Relaxed structures: La3In2Ga2

Films of La3In2Ga2 were cut with (001) or (010) faces. Each has the bulk's composition, and bare surfaces. Indices refer to the conventional cell of the ordered crystal (C2/m). The in-plane lattice was held at the bulk's, and all atoms relaxed.

The (001) surface of La3In2Ga2 (C2/m), 7.8 Å film, relaxed in r2SCAN:
7
Lattice="6.4167 -0.0264 0 -1.3838 4.0069 0 0 0 18.3894" pbc="T T F"
La 0.077 0.027 6.466
In 3.331 1.15 6.504
Ga 4.827 1.667 8.784
La 1.765 2.852 9.195
Ga 0.087 0.03 9.606
In 1.583 0.547 11.885
La 4.837 1.671 11.923

The (001) surface of La3In2Ga2 (C2/m), 7.8 Å film, relaxed in PBEsol:
7
Lattice="6.3485 0 0 -1.353 3.9177 0 0 0 18.3894" pbc="T T F"
La 0.102 0.035 6.52
In 3.283 1.134 6.525
Ga 4.782 1.652 8.761
La 1.758 2.8 9.195
Ga 0.087 0.03 9.628
In 1.586 0.548 11.864
La 4.768 1.646 11.87
